Relaxed structures from a DFT study of C on Al's site in LaAlO3 (R-3c)

They can include metastable forms and reference structures, such as a clean host or a free molecule. Learned potentials proposed many of the starting structures, and made any amorphous part.

A periodic cell (Al15CLa16O48, charge +1), relaxed in r2SCAN:
80
Lattice="-5.3688 3.0997 8.7405 -5.3688 -3.0997 -8.7405 0 -6.1993 8.7405" pbc="T T T"
La -5.359 -3.178 -5.591
Al -8.045 -1.563 -4.358
Al -2.7 -1.551 -4.363
O -5.267 -4.595 -3.321
O -6.77 -2.353 -3.253
O -4.084 -2.147 -3.253
Al -5.369 -3.02 -2.213
La -5.374 -5.916 -1.186
O -6.688 -3.945 -1.12
O -3.987 -3.808 -1.126
O -5.513 -1.557 -1.053
La -8.127 -1.616 -1.013
La -2.557 -1.564 -1.025
C -5.233 -8.467 -0.371
Al -5.364 -0.018 -0.003
O -5.191 -7.868 0.771
O -2.564 -3.092 1.028
O -6.748 -5.564 1.102
O -4.133 -5.279 1.129
O -7.902 -3.128 1.077
La -5.368 -3.051 1.088
O -6.77 -0.646 1.106
O -9.391 -0.954 1.221
O -4.154 -0.877 1.162
O -1.532 -0.636 1.203
Al -8.025 -1.58 2.219
Al -2.715 -1.573 2.211
Al -5.384 -6.079 2.259
O -6.619 -7.178 3.183
O -3.978 -6.929 3.175
La -2.639 -4.64 3.243
O -6.612 -2.24 3.235
La -8.097 -4.644 3.26
O -9.29 -2.517 3.349
O -3.948 -2.531 3.26
O -1.269 -2.296 3.259
La -5.372 -0.013 3.284
O -5.556 -4.69 3.391
O -2.857 -0.073 3.398
O -8.156 -0.041 3.352
Al -5.381 -3.094 4.376
O -7.961 -6.132 5.44
O -2.523 -6.136 5.441
La -8.058 -1.488 5.441
O -5.219 -1.498 5.374
La -2.689 -1.503 5.443
La -5.395 -6.247 5.494
O -4.171 -3.957 5.522
O -1.435 -3.727 5.519
O -6.81 -3.641 5.487
O -6.778 0.692 5.467
O -4.067 0.918 5.516
O -9.522 -3.994 5.582
Al -7.995 -4.561 6.498
Al -2.784 -4.587 6.479
Al -5.375 -0.051 6.537
O -6.682 -5.339 7.616
O -6.692 -1.029 7.57
O -3.959 -0.791 7.614
O -3.865 -5.594 7.659
O -0.982 -5.389 7.717
O -2.752 -3.2 7.722
La -5.361 -3.072 7.68
O -5.521 1.339 7.677
O -9.506 -5.647 7.755
O -8.257 -3.209 7.759
Al -8.06 -1.584 8.75
Al -2.691 -1.595 8.763
O -5.262 -4.622 9.776
La -5.36 0.152 9.776
La -7.959 -4.685 9.884
La -2.714 -4.712 9.872
O -6.795 -2.431 9.873
O -4.092 -2.196 9.865
Al -5.361 -3.088 10.918
O -6.649 -4.021 12.002
O -3.957 -3.821 11.997
O -5.484 -1.624 12.109
Al -5.375 -0.031 13.13
La -5.363 -3.18 14.138

A periodic cell (Al15CLa16O48, charge -1), relaxed in r2SCAN:
80
Lattice="-5.3688 3.0997 8.7405 -5.3688 -3.0997 -8.7405 0 -6.1993 8.7405" pbc="T T T"
La -5.387 -3.098 -5.679
Al -2.707 -1.554 -4.358
O -5.222 -4.643 -3.289
O -6.769 -2.411 -3.259
O -4.07 -2.179 -3.224
Al -5.348 -3.098 -2.197
La -5.433 -6.2 -1.067
O -6.665 -4.003 -1.12
O -3.969 -3.771 -1.088
La -8.009 -1.65 -1.061
O -5.555 -1.564 -1.063
La -2.58 -1.472 -1.031
Al -2.696 -4.655 -0.003
Al -5.385 0.004 0.009
O -2.493 -3.071 1.028
O -6.782 -5.57 1.063
O -7.814 -3.132 1.114
La -5.342 -3.089 1.078
O -4.142 -0.905 1.116
O -6.761 -0.614 1.134
O -5.08 -7.571 1.165
O -4.076 -5.175 1.185
O -9.348 -1.039 1.158
O -1.562 -0.625 1.225
Al -5.362 -6.133 2.226
Al -7.992 -1.579 2.226
Al -2.719 -1.571 2.215
La -8.091 -4.682 3.246
O -3.942 -2.531 3.243
O -1.24 -2.222 3.25
O -6.669 -7.119 3.263
O -5.618 -4.643 3.31
La -2.642 -4.64 3.265
O -9.269 -2.524 3.337
O -6.601 -2.149 3.307
O -8.252 0.006 3.29
La -5.349 0.024 3.261
O -3.966 -6.786 3.36
O -2.89 -0.05 3.379
Al -5.371 -3.097 4.373
Al -0.002 -3.105 4.379
Al -2.691 1.548 4.385
O -2.506 -6.201 5.448
O -4.143 -4.044 5.441
O -1.478 -3.683 5.412
O -5.125 -1.547 5.429
La -2.643 -1.526 5.447
O -6.765 0.608 5.384
La -5.365 -6.259 5.464
O -7.92 -6.158 5.484
O -6.799 -3.649 5.501
La -8.106 -1.493 5.457
O -4.076 0.937 5.513
O -9.526 -4.055 5.561
Al -7.987 -4.58 6.498
Al -2.735 -4.617 6.503
Al -5.364 -0.061 6.509
O -1.365 -5.159 7.548
O -4.005 -5.57 7.613
O -2.908 -3.074 7.633
O -6.673 -1.034 7.557
O -5.608 1.377 7.58
O -9.451 -5.692 7.713
O -6.722 -5.311 7.67
O -8.313 -3.203 7.737
La -5.357 -3.097 7.68
O -3.957 -0.655 7.677
C -10.378 -6.084 8.465
Al -2.696 -1.563 8.756
La -2.583 -4.725 9.77
O -5.194 -4.62 9.8
O -6.78 -2.447 9.828
La -5.374 0.117 9.774
La -8.04 -4.635 9.898
O -4.096 -2.152 9.872
Al -5.352 -3.09 10.911
O -6.661 -4.013 11.982
O -3.976 -3.77 12.038
O -5.514 -1.59 12.069
La -5.43 -3.143 14.179

A periodic cell (Al15CLa16O48, atomic moments summing to 0.7 μB), relaxed in r2SCAN:
80
Lattice="-5.3688 3.0997 8.7405 -5.3688 -3.0997 -8.7405 0 -6.1993 8.7405" pbc="T T T"
La -5.44 -3.072 -5.601
Al -5.374 -6.185 -4.361
O -5.195 -4.613 -3.354
O -6.754 -2.401 -3.266
O -4.061 -2.176 -3.241
Al -5.318 -3.127 -2.206
La -7.89 -1.651 -1.156
O -6.631 -4.027 -1.133
O -3.926 -3.788 -1.126
La -5.43 -6.325 -1.022
O -5.484 -1.587 -1.05
La -2.629 -1.449 -1.01
C -10.196 -0.459 -0.22
Al -2.701 -4.642 -0.002
O -9.54 -0.894 0.93
O -2.547 -3.062 1.04
O -7.89 -3.047 1.037
O -5.181 -7.572 1.122
O -6.791 -5.478 1.117
La -5.345 -3.118 1.078
O -6.839 -0.595 1.091
O -4.08 -5.197 1.169
O -4.179 -0.883 1.151
O -1.565 -0.627 1.228
Al -5.375 -6.149 2.219
Al -7.987 -1.584 2.197
Al -2.738 -1.566 2.224
O -9.334 -2.476 3.199
O -6.688 -7.12 3.253
O -3.977 -6.845 3.308
La -8.071 -4.688 3.252
La -2.687 -4.652 3.28
O -3.961 -2.525 3.254
O -6.62 -2.2 3.254
O -1.282 -2.241 3.265
O -8.254 -0.034 3.272
La -5.355 0.036 3.258
O -5.566 -4.672 3.357
O -2.898 -0.051 3.407
Al -2.706 -7.736 4.377
Al -5.379 -3.078 4.374
La -5.338 -6.232 5.45
O -7.888 -6.13 5.427
O -2.577 -6.144 5.389
O -5.189 -1.483 5.385
O -9.488 -4.012 5.536
O -4.131 -3.954 5.491
O -1.441 -3.686 5.454
O -6.791 -3.626 5.499
La -2.652 -1.552 5.461
La -8.085 -1.488 5.47
O -6.752 0.735 5.535
O -4.091 0.99 5.555
Al -7.969 -4.597 6.491
Al -2.731 -4.62 6.525
Al -5.322 -0.045 6.524
O -1.385 -5.268 7.532
O -4.009 -5.571 7.618
O -6.673 -5.326 7.619
O -6.616 -0.908 7.622
O -3.951 -0.669 7.632
O -9.402 -5.854 7.719
O -8.261 -3.202 7.732
La -5.346 -3.104 7.684
O -2.865 -3.099 7.688
O -5.407 1.589 7.824
Al -2.691 -1.541 8.745
Al -5.395 -6.179 8.754
La -2.559 -4.718 9.771
O -5.22 -4.607 9.789
O -6.78 -2.408 9.845
La -8.118 -4.618 9.855
O -4.105 -2.139 9.876
La -5.432 -0.054 9.879
Al -5.366 -3.116 10.927
O -6.669 -4.035 11.987
O -3.989 -3.776 12.031
O -5.52 -1.581 12.072
Al -2.709 -4.632 13.121
La -5.43 -3.078 14.214

A periodic cell (Al15CLa16O48, charge -1), relaxed in r2SCAN:
80
Lattice="-5.3688 3.0997 8.7405 -5.3688 -3.0997 -8.7405 0 -6.1993 8.7405" pbc="T T T"
La -5.463 -3.089 -5.574
Al -2.739 -1.568 -4.336
O -5.253 -4.606 -3.389
O -6.767 -2.394 -3.282
O -4.088 -2.199 -3.214
Al -5.355 -3.141 -2.205
O -6.713 -4.031 -1.173
La -7.963 -1.738 -1.203
O -4.035 -3.864 -1.106
La -5.445 -6.308 -1.009
O -5.528 -1.62 -1.027
La -2.648 -1.461 -1.042
Al -2.733 -4.641 -0.02
O -9.478 -0.939 0.743
O -7.886 -3.024 1.023
O -2.581 -3.023 0.963
O -5.253 -7.589 1.144
O -6.778 -5.462 1.092
La -5.365 -3.093 1.08
O -4.118 -0.811 1.11
O -4.049 -5.201 1.234
O -6.76 -0.614 1.18
O -1.458 -0.671 1.269
Al -5.395 -6.141 2.238
Al -2.739 -1.558 2.202
Al -8.012 -1.544 2.185
O -9.414 -2.434 3.131
O -4.037 -2.504 3.185
O -8.359 0.008 3.208
O -6.701 -7.106 3.267
La -8.122 -4.664 3.266
La -2.661 -4.592 3.329
O -1.374 -2.324 3.284
O -6.72 -2.201 3.332
La -5.362 0.027 3.264
O -3.999 -6.794 3.383
O -5.629 -4.662 3.352
O -2.885 -0.064 3.396
Al -5.41 -3.098 4.373
Al -0.032 -3.104 4.368
O -6.807 0.553 5.323
O -7.953 -6.151 5.44
O -4.1 -3.991 5.434
O -5.157 -1.543 5.393
La -5.387 -6.221 5.481
O -2.556 -6.207 5.472
O -9.483 -3.962 5.544
O -1.443 -3.709 5.495
La -8.123 -1.551 5.456
La -2.682 -1.57 5.453
O -4.104 0.928 5.518
O -6.784 -3.683 5.555
Al -5.434 -0.082 6.503
Al -8.024 -4.631 6.56
Al -2.738 -4.632 6.558
O -6.739 -1.095 7.507
O -9.448 -5.867 7.601
O -4.061 -5.541 7.607
O -6.7 -5.381 7.621
O -1.407 -5.254 7.617
O -5.762 1.32 7.572
La -5.381 -3.129 7.683
O -2.915 -3.098 7.689
O -4.024 -0.702 7.655
O -8.308 -3.247 7.808
Al -5.434 -6.176 8.761
Al -2.727 -1.552 8.758
C -9.263 -5.982 8.904
La -5.471 0.09 9.709
La -2.555 -4.745 9.774
O -5.289 -4.556 9.795
O -6.714 -2.258 9.861
O -4.082 -2.105 9.92
La -7.985 -4.382 10.067
Al -5.321 -3.048 10.958
O -3.979 -3.804 12.006
O -6.643 -3.972 12.07
O -5.491 -1.602 12.143
Al -2.728 -4.635 13.104
La -5.464 -3.162 14.322

A periodic cell (Al15CLa16O48, atomic moments summing to 0.7 μB), relaxed in r2SCAN:
80
Lattice="-5.3688 3.0997 8.7405 -5.3688 -3.0997 -8.7405 0 -6.1993 8.7405" pbc="T T T"
La -5.452 -3.15 -5.498
Al -2.739 -1.564 -4.362
O -5.251 -4.627 -3.339
O -6.766 -2.397 -3.297
O -4.088 -2.199 -3.217
Al -5.373 -3.11 -2.189
O -6.72 -4.016 -1.162
La -5.447 -6.244 -1.117
O -4.044 -3.828 -1.076
La -8.039 -1.644 -1.148
O -5.57 -1.594 -1.046
La -2.605 -1.458 -1.03
Al -2.736 -4.658 -0.013
Al -5.418 0 0.008
O -5.022 -7.971 0.909
O -9.498 -0.826 0.886
O -6.705 -5.613 1.021
O -2.588 -3.075 1.016
La -5.36 -3.085 1.061
O -7.878 -3.047 1.052
O -4.133 -0.852 1.097
O -4.075 -5.291 1.204
O -6.774 -0.617 1.166
O -1.492 -0.678 1.267
Al -2.751 -1.569 2.213
Al -8.011 -1.538 2.208
Al -5.38 -6.1 2.268
O -6.657 -7.178 3.148
O -9.422 -2.416 3.148
O -4.047 -2.508 3.195
O -8.308 0.007 3.24
O -4.024 -6.847 3.304
O -5.656 -4.657 3.339
La -8.147 -4.636 3.289
La -2.65 -4.615 3.312
O -1.372 -2.297 3.309
O -6.716 -2.193 3.345
La -5.362 0.021 3.298
O -2.911 -0.065 3.393
Al -5.412 -3.096 4.377
Al -0.035 -3.109 4.365
O -7.91 -6.156 5.444
O -2.577 -6.197 5.432
O -4.106 -3.991 5.417
O -5.176 -1.53 5.413
O -6.794 0.605 5.359
La -5.37 -6.23 5.496
O -9.466 -3.978 5.507
O -1.433 -3.716 5.493
La -2.703 -1.554 5.468
La -8.106 -1.523 5.472
O -4.088 0.932 5.529
O -6.774 -3.679 5.563
Al -2.751 -4.629 6.54
Al -5.414 -0.051 6.525
Al -8.018 -4.616 6.561
O -6.741 -1.031 7.53
O -4.074 -5.551 7.589
O -1.433 -5.247 7.612
O -5.675 1.371 7.602
O -9.465 -5.706 7.671
O -6.723 -5.348 7.675
La -5.367 -3.091 7.663
O -2.925 -3.085 7.657
O -4.024 -0.689 7.681
O -8.291 -3.2 7.764
Al -2.714 -1.56 8.75
C -9.664 -5.823 9.014
La -5.466 0.098 9.729
La -2.619 -4.764 9.758
O -5.245 -4.584 9.807
O -6.712 -2.321 9.84
O -4.044 -2.133 9.926
La -7.852 -4.475 9.971
Al -5.307 -3.05 10.962
O -6.658 -3.976 12.022
O -3.968 -3.783 12.034
O -5.503 -1.585 12.111
Al -2.714 -4.645 13.104
La -5.465 -3.15 14.339

A periodic cell (Al39CLa40O120, charge +1), relaxed in r2SCAN:
200
Lattice="-2.6844 -4.6495 13.1107 8.0532 7.7492 8.7405 -13.4219 1.5498 4.3702" pbc="T T T"
La 0.022 -0.067 3.155
O -1.235 2.123 3.152
O 1.397 2.393 3.153
La -5.382 0.005 3.275
O -2.901 -0.027 3.353
Al -8.05 1.546 4.36
Al -2.672 1.546 4.36
La -2.665 -1.535 5.444
O -6.756 0.667 5.449
O -2.483 3.127 5.39
O 2.808 3.136 5.389
O -1.408 0.672 5.459
O -9.413 0.909 5.489
O 1.275 0.937 5.456
O -4.085 0.959 5.508
La -5.368 3.1 5.452
La 0.02 3.096 5.471
Al -5.356 0.009 6.548
Al 0.009 0.011 6.522
Al 2.699 4.671 6.543
Al -10.691 -0.02 6.578
O -6.622 -0.918 7.633
O -1.255 -0.912 7.644
O -9.293 -0.654 7.635
O -3.946 -0.651 7.649
La -2.677 1.558 7.62
O -9.324 3.741 7.617
O -3.946 3.729 7.593
O 1.427 3.743 7.622
O -6.638 4.002 7.63
O -1.256 4 7.615
O 4.109 3.989 7.609
O -10.837 1.535 7.687
La -8.042 1.546 7.65
O -5.53 1.54 7.67
O -0.144 1.548 7.651
La 5.486 6.193 7.694
Al -2.681 -1.554 8.73
Al -10.74 3.097 8.728
Al -5.36 3.111 8.725
Al 0.009 3.121 8.725
O -13.268 0.015 9.81
La -10.736 0.017 9.821
O -7.893 0.022 9.802
O -2.525 0.039 9.811
La -5.389 0.053 9.794
La 0.039 0.056 9.779
O -9.456 2.238 9.845
O -4.082 2.224 9.806
O 1.274 2.217 9.825
O -6.769 2.469 9.846
O -1.397 2.486 9.827
La -8.057 4.649 9.829
O -5.195 4.648 9.789
La -2.676 4.682 9.817
O 0.156 4.677 9.8
La 2.691 4.657 9.813
O -1.435 6.86 9.845
O 1.229 7.148 9.814
O -1.434 -2.448 9.874
O -4.102 -2.17 9.869
O 3.879 6.841 9.877
O 6.511 7.121 9.919
Al -5.448 -3.03 10.845
Al -8.048 1.557 10.923
Al -2.676 1.633 10.888
Al 2.692 1.563 10.917
Al -5.371 6.16 10.878
Al -0.009 6.216 10.917
Al 5.333 6.194 10.943
La -2.666 -1.242 11.905
O -5.528 7.627 11.931
O -5.469 -1.577 12.021
O -0.18 -1.567 12.023
O -10.877 -1.548 12.03
La -8.067 -1.526 12.023
O -9.313 0.633 11.995
O 1.412 0.628 11.988
O -3.973 0.71 11.985
O -11.995 0.913 11.995
O -6.633 0.877 12.005
O -1.281 0.899 12
La -10.72 3.113 12.001
O -8.209 3.07 12.046
La -5.365 3.111 12.03
O -2.816 3.106 12.018
La 0.011 3.12 12.012
O 2.52 3.087 12.031
O -6.644 5.228 11.969
O -1.25 5.289 12.007
O 4.109 5.251 12.008
O -3.923 5.53 11.985
O 1.426 5.56 11.996
O -0.167 7.755 12.023
O -3.661 -3.757 12.124
La -2.753 7.727 12.077
C -2.547 -3.758 12.768
Al -10.723 0.014 13.092
Al -5.373 -0.002 13.112
Al 0.013 0.002 13.105
Al -8.046 4.643 13.101
Al -2.674 4.65 13.104
Al 2.695 4.651 13.097
O -2.487 -3.202 13.93
La -5.356 6.368 14.122
O -7.904 -3.083 14.179
La -5.396 -3.14 14.234
O -9.465 -0.886 14.196
O -4.063 -0.909 14.171
O -12.138 -0.611 14.186
O -6.777 -0.634 14.203
O -1.439 -0.63 14.191
O -10.582 1.573 14.173
La -8.047 1.566 14.194
O -5.208 1.552 14.193
La -2.688 1.617 14.214
O 0.172 1.554 14.192
La 2.7 1.562 14.192
O -6.793 3.737 14.207
O -1.404 3.732 14.194
O 3.947 3.752 14.216
O -9.472 4.026 14.205
O -4.093 4.017 14.195
O 1.275 4.027 14.204
O -7.906 6.203 14.169
O -2.484 6.181 14.194
La 0.011 6.206 14.191
O 2.858 6.22 14.177
O -3.988 8.345 14.278
Al -13.364 -1.458 15.227
Al -8.054 -1.544 15.283
Al -2.695 -1.432 15.328
Al -5.363 3.13 15.283
Al 0.012 3.11 15.295
La 2.699 4.662 16.346
O -9.352 -2.444 16.356
O -12.09 -2.196 16.404
O -6.637 -2.204 16.376
La -10.709 0.021 16.381
O -8.198 -0.005 16.39
La -5.397 0.028 16.388
O -2.844 0.001 16.427
La 0.02 0.01 16.382
O -6.629 2.191 16.377
O -1.253 2.181 16.383
O -9.32 2.449 16.376
O -3.935 2.456 16.368
O 1.442 2.484 16.397
O -5.513 4.63 16.417
O -0.159 4.643 16.389
O 5.221 4.643 16.407
La -8.021 4.659 16.361
La -2.694 4.665 16.377
O -3.917 6.815 16.425
O -6.633 7.083 16.387
O -14.871 -2.457 16.505
Al 2.692 1.55 17.479
Al -8.047 1.561 17.471
Al -2.686 1.564 17.488
Al -5.362 6.192 17.474
Al -0.01 6.199 17.465
O -10.596 -1.531 18.542
La -13.307 -1.57 18.617
O -12.153 0.646 18.557
O -6.781 0.65 18.557
O -1.418 0.675 18.58
O -9.467 0.918 18.562
O -4.103 0.94 18.569
O 1.265 0.933 18.554
O -7.896 3.111 18.561
La -5.363 3.109 18.565
O -2.536 3.122 18.569
La -0.017 3.079 18.564
O 2.912 3.128 18.625
O -4.121 5.296 18.611
O 1.229 5.298 18.567
O -6.788 5.576 18.583
O -1.434 5.588 18.565
Al -5.354 0.009 19.639
Al -10.726 0.015 19.655
Al -8.046 4.657 19.652
Al -2.673 4.667 19.666
La -8.041 1.541 20.737
O -5.502 1.549 20.746
O -10.91 1.558 20.732
O -6.615 4.014 20.749
O -1.212 4.022 20.723
La -5.359 6.211 20.713
La -2.679 1.558 20.752
O -0.15 1.561 20.758
O -9.302 3.743 20.76
O 1.542 3.734 20.788
O -3.927 3.765 20.804
Al 0.01 3.099 21.847
Al -5.363 3.1 21.855
O -9.479 2.157 22.883
O -6.784 2.431 22.891
La -8.03 4.583 22.878
La -2.688 4.641 22.943
O -5.296 4.668 23.015

A periodic cell (Al39CLa40O120, charge -1), relaxed in r2SCAN:
200
Lattice="-2.6844 -4.6495 13.1107 8.0532 7.7492 8.7405 -13.4219 1.5498 4.3702" pbc="T T T"
La -0.046 0.007 3.172
La -5.358 0.021 3.271
O -2.89 -0.019 3.344
O -1.27 2.188 3.295
O 1.438 2.544 3.376
Al -8.076 1.565 4.379
Al -2.688 1.552 4.381
C -11.89 1.768 4.556
O -1.416 0.627 5.474
O -6.763 0.675 5.454
O -9.409 0.902 5.517
O 1.277 0.916 5.492
O -4.094 0.952 5.51
La -5.361 3.103 5.453
O -2.498 3.111 5.457
La 0.008 3.096 5.472
O 2.875 3.088 5.51
Al 0.006 -0.016 6.546
Al -2.671 4.645 6.546
Al -10.67 0.014 6.55
Al -5.36 0.005 6.552
Al 2.706 4.653 6.574
O -6.654 -0.925 7.605
O -3.943 -0.648 7.636
La -2.681 1.527 7.638
O -10.956 1.579 7.593
O -3.941 3.707 7.621
O 1.408 3.733 7.63
O -6.615 4.005 7.649
O -1.247 -0.959 7.666
O -9.358 -0.646 7.694
La -8.03 1.549 7.656
O -5.543 1.531 7.68
O -0.167 1.529 7.663
O -9.27 3.767 7.707
O -1.266 3.999 7.661
O 4.098 4.015 7.679
La 5.477 6.26 7.703
Al -8.056 -1.553 8.748
Al -5.364 3.09 8.737
Al 0.01 3.092 8.738
Al -2.687 -1.578 8.765
Al -10.746 3.104 8.787
O -4.141 -2.155 9.799
O -13.242 -0.003 9.818
La -10.752 -0.005 9.846
O -7.854 0.008 9.812
La -5.354 -0.007 9.84
O -2.504 -0.007 9.812
La -0.01 0.003 9.836
O -9.477 2.15 9.803
O -4.082 2.186 9.83
O 1.28 2.188 9.816
O -5.172 4.627 9.794
La -2.679 4.593 9.794
O 0.18 4.642 9.821
La 2.709 4.647 9.815
La -8.059 4.656 9.847
O -1.375 6.832 9.79
O 3.948 6.833 9.827
O -1.45 -2.534 9.926
O -6.787 2.48 9.859
O -1.4 2.451 9.852
O 1.287 7.109 9.851
O 6.598 7.036 9.982
Al -5.394 -3.079 10.897
Al -8.06 1.534 10.924
Al -2.676 1.512 10.934
Al -5.38 6.118 10.881
Al 0.047 6.174 10.904
Al 5.339 6.173 10.965
O -4.036 -3.68 11.94
O 1.391 0.606 11.949
O -5.656 7.54 11.938
La -2.572 7.542 11.888
O -10.938 -1.568 12.035
La -8.039 -1.565 12.039
O -5.569 -1.525 12.014
O -9.329 0.589 11.98
O -3.951 0.607 12
O -12.002 0.903 12.021
O -6.645 0.92 12.033
O -1.262 0.888 12.019
La -10.752 3.093 12.027
O -8.285 3.055 12.037
La -5.358 3.073 12.022
O -2.827 3.058 12.042
La 0.002 3.096 12.014
O 2.502 3.067 12.05
O -6.66 5.152 11.952
O -1.282 5.286 11.97
O 4.065 5.254 11.977
O -3.947 5.48 11.998
O 1.405 5.534 12.027
O -0.137 7.724 12.022
La -2.717 -1.657 12.089
O -0.194 -1.621 12.087
Al -10.739 -0.007 13.103
Al -5.371 -0.003 13.116
Al 0.009 0.036 13.1
Al -8.068 4.621 13.102
Al -2.688 4.625 13.113
Al 2.688 4.65 13.107
O -4.058 8.354 13.881
La -5.195 -3.213 14.131
O 0.183 1.617 14.146
La -5.429 6.274 14.081
La -10.709 -3.104 14.202
O -7.878 -3.097 14.197
O -9.47 -0.917 14.196
O -4.092 -0.878 14.209
O -12.163 -0.612 14.221
O -6.787 -0.604 14.229
O -10.552 1.549 14.181
La -8.049 1.544 14.2
O -5.187 1.567 14.188
La -2.681 1.551 14.198
La 2.694 1.552 14.202
O -6.788 3.725 14.188
O -1.405 3.772 14.19
O 3.983 3.771 14.192
O -9.469 4.011 14.237
O -4.091 4.029 14.225
O 1.29 4.049 14.241
O -7.887 6.168 14.195
O -2.503 6.23 14.164
La 0.034 6.213 14.203
O 2.859 6.229 14.169
La 5.38 6.186 14.214
O -2.51 -2.975 14.284
O -1.347 -0.56 14.288
Al -8.027 -1.564 15.29
Al -13.36 -1.55 15.294
Al -2.671 -1.501 15.342
Al -10.739 3.089 15.293
Al -5.368 3.114 15.286
Al 0.001 3.124 15.288
O -4.03 6.913 16.236
O -1.281 2.188 16.35
O -14.744 -2.759 16.366
O -9.33 -2.459 16.376
O -11.993 -2.206 16.37
O -6.647 -2.186 16.42
La -10.712 0 16.385
O -8.22 -0.009 16.4
La -5.379 -0.019 16.376
O -2.876 0.017 16.409
La 0.018 0.077 16.439
O -6.641 2.18 16.362
O -9.337 2.438 16.404
O 1.391 2.449 16.391
O -3.958 2.475 16.4
La -8.038 4.647 16.386
O -5.541 4.64 16.403
La 2.707 4.642 16.39
O 5.217 4.636 16.411
La -2.705 4.666 16.363
O -0.192 4.652 16.398
O -6.711 7.061 16.468
Al 2.687 1.542 17.47
Al -8.037 1.552 17.479
Al -2.689 1.563 17.479
Al -5.378 6.209 17.457
O -12.045 0.785 18.549
O 2.832 3.091 18.537
O -4.047 5.327 18.497
O 1.266 5.286 18.547
O -10.586 -1.5 18.571
O -6.753 0.647 18.554
O -1.393 0.645 18.551
O -9.407 0.924 18.612
O -4.077 0.931 18.603
O 1.277 0.905 18.581
O -7.874 3.115 18.552
La -5.366 3.11 18.556
O -2.501 3.114 18.558
La 0.014 3.101 18.588
O -6.738 5.544 18.637
O -1.392 5.577 18.623
La -13.31 -1.261 18.792
Al -10.671 0.046 19.686
Al -8.047 4.647 19.686
Al -2.679 4.656 19.658
La -2.676 1.55 20.745
O -9.343 3.738 20.716
O -3.984 3.739 20.704
O 1.378 3.741 20.723
O -5.523 1.525 20.764
O -0.19 1.546 20.762
O -10.896 1.561 20.756
La -8.034 1.563 20.752
O -6.657 3.969 20.78
O -1.295 3.999 20.783
La -5.395 6.166 20.763
Al -5.371 3.089 21.827
Al 0.01 3.098 21.855
O -9.447 2.143 22.85
O -5.189 4.636 22.95
O -6.739 2.416 22.958
La -8.112 4.563 23.075
